Relaxed structures: NbOBrI2

Hydrostatic pressure was applied to NbOBrI2. The atoms and the lattice relaxed at each pressure.

NbOBrI2 (C2/m), relaxed in HSE06+D3 (VASP):
{"group": "C2/m", "cell": {"a": 14.599, "b": 3.83, "c": 12.467, "beta": 118.72}, "sites": [["Br", "4i", 0.1897, 0.5, 0.7219], ["I", "4i", 0.0969, 0, 0.3941], ["I", "4i", 0.1034, 0, 0.9546], ["Nb", "4i", 0.1217, 0, 0.1976], ["O", "4i", 0.1139, 0.5, 0.1876]]}

NbOBrI2 (C2/m), relaxed in vdW-DF-cx (SIESTA):
{"group": "C2/m", "cell": {"a": 13.672, "b": 3.85, "c": 11.923, "beta": 117.51}, "sites": [["Br", "4i", 0.1725, 0.5, 0.7142], ["I", "4i", 0.1051, 0, 0.4126], ["I", "4i", 0.1119, 0, 0.9491], ["Nb", "4i", 0.1255, 0, 0.2002], ["O", "4i", 0.1173, 0.5, 0.1901]]}

NbOBrI2 (C2/m), at 1 GPa, relaxed in HSE06+D3 (VASP):
{"group": "C2/m", "cell": {"a": 13.936, "b": 3.819, "c": 12.059, "beta": 117.83}, "sites": [["Br", "4i", 0.1803, 0.5, 0.7175], ["I", "4i", 0.0989, 0, 0.4043], ["I", "4i", 0.1085, 0, 0.9525], ["Nb", "4i", 0.1236, 0, 0.2006], ["O", "4i", 0.1152, 0.5, 0.19]]}

NbOBrI2 (C2/m), at 1 GPa, relaxed in rev-vdW-DF2 (VASP):
{"group": "C2/m", "cell": {"a": 13.643, "b": 3.85, "c": 11.912, "beta": 117.28}, "sites": [["Br", "4i", 0.1732, 0.5, 0.7145], ["I", "4i", 0.1025, 0, 0.4123], ["I", "4i", 0.1119, 0, 0.9501], ["Nb", "4i", 0.1247, 0, 0.2015], ["O", "4i", 0.1164, 0.5, 0.1909]]}

NbOBrI2 (C2/m), at 1 GPa, relaxed in r2SCAN+D3(BJ) (VASP):
{"group": "C2/m", "cell": {"a": 13.754, "b": 3.838, "c": 11.955, "beta": 117.29}, "sites": [["Br", "4i", 0.1768, 0.5, 0.7152], ["I", "4i", 0.1003, 0, 0.4093], ["I", "4i", 0.111, 0, 0.9508], ["Nb", "4i", 0.1239, 0, 0.2012], ["O", "4i", 0.1151, 0.5, 0.1899]]}

NbOBrI2 (C2/m), at 1 GPa, relaxed in vdW-DF-cx (SIESTA):
{"group": "C2/m", "cell": {"a": 13.397, "b": 3.841, "c": 11.728, "beta": 117.15}, "sites": [["Br", "4i", 0.1683, 0.5, 0.712], ["I", "4i", 0.106, 0, 0.4168], ["I", "4i", 0.114, 0, 0.9476], ["Nb", "4i", 0.1263, 0, 0.2009], ["O", "4i", 0.1178, 0.5, 0.1903]]}

NbOBrI2 (C2/m), at 2 GPa, relaxed in HSE06+D3 (VASP):
{"group": "C2/m", "cell": {"a": 13.579, "b": 3.809, "c": 11.827, "beta": 117.38}, "sites": [["Br", "4i", 0.1749, 0.5, 0.7151], ["I", "4i", 0.1005, 0, 0.41], ["I", "4i", 0.1114, 0, 0.9511], ["Nb", "4i", 0.1247, 0, 0.2018], ["O", "4i", 0.1157, 0.5, 0.1907]]}

NbOBrI2 (C2/m), at 2 GPa, relaxed in rev-vdW-DF2 (VASP):
{"group": "C2/m", "cell": {"a": 13.386, "b": 3.841, "c": 11.74, "beta": 117.02}, "sites": [["Br", "4i", 0.1688, 0.5, 0.7124], ["I", "4i", 0.1041, 0, 0.4161], ["I", "4i", 0.1138, 0, 0.9488], ["Nb", "4i", 0.1258, 0, 0.2021], ["O", "4i", 0.117, 0.5, 0.191]]}

NbOBrI2 (C2/m), at 2 GPa, relaxed in r2SCAN+D3(BJ) (VASP):
{"group": "C2/m", "cell": {"a": 13.495, "b": 3.829, "c": 11.786, "beta": 117.06}, "sites": [["Br", "4i", 0.1724, 0.5, 0.7132], ["I", "4i", 0.1018, 0, 0.4132], ["I", "4i", 0.1128, 0, 0.9496], ["Nb", "4i", 0.125, 0, 0.2021], ["O", "4i", 0.1159, 0.5, 0.1903]]}

NbOBrI2 (C2/m), at 2 GPa, relaxed in vdW-DF-cx (SIESTA):
{"group": "C2/m", "cell": {"a": 13.192, "b": 3.833, "c": 11.586, "beta": 116.91}, "sites": [["Br", "4i", 0.165, 0.5, 0.7102], ["I", "4i", 0.1069, 0, 0.4197], ["I", "4i", 0.1155, 0, 0.9464], ["Nb", "4i", 0.1269, 0, 0.2012], ["O", "4i", 0.1181, 0.5, 0.1901]]}

NbOBrI2 (C2/m), at 4 GPa, relaxed in HSE06+D3 (VASP):
{"group": "C2/m", "cell": {"a": 13.144, "b": 3.793, "c": 11.54, "beta": 116.95}, "sites": [["Br", "4i", 0.1676, 0.5, 0.7118], ["I", "4i", 0.1033, 0, 0.4168], ["I", "4i", 0.1146, 0, 0.9489], ["Nb", "4i", 0.1263, 0, 0.2031], ["O", "4i", 0.1168, 0.5, 0.1908]]}

NbOBrI2 (C2/m), at 4 GPa, relaxed in rev-vdW-DF2 (VASP):
{"group": "C2/m", "cell": {"a": 13.027, "b": 3.824, "c": 11.492, "beta": 116.7}, "sites": [["Br", "4i", 0.1624, 0.5, 0.7093], ["I", "4i", 0.1065, 0, 0.4212], ["I", "4i", 0.1163, 0, 0.9466], ["Nb", "4i", 0.1273, 0, 0.2026], ["O", "4i", 0.1178, 0.5, 0.1904]]}

NbOBrI2 (C2/m), at 4 GPa, relaxed in r2SCAN+D3(BJ) (VASP):
{"group": "C2/m", "cell": {"a": 13.131, "b": 3.813, "c": 11.541, "beta": 116.77}, "sites": [["Br", "4i", 0.1658, 0.5, 0.7103], ["I", "4i", 0.1043, 0, 0.4184], ["I", "4i", 0.1151, 0, 0.9476], ["Nb", "4i", 0.1267, 0, 0.2029], ["O", "4i", 0.117, 0.5, 0.1901]]}

NbOBrI2 (C2/m), at 4 GPa, relaxed in vdW-DF-cx (SIESTA):
{"group": "C2/m", "cell": {"a": 12.89, "b": 3.819, "c": 11.371, "beta": 116.65}, "sites": [["Br", "4i", 0.1596, 0.5, 0.7075], ["I", "4i", 0.1088, 0, 0.4237], ["I", "4i", 0.1175, 0, 0.9443], ["Nb", "4i", 0.1281, 0, 0.2013], ["O", "4i", 0.1188, 0.5, 0.1893]]}
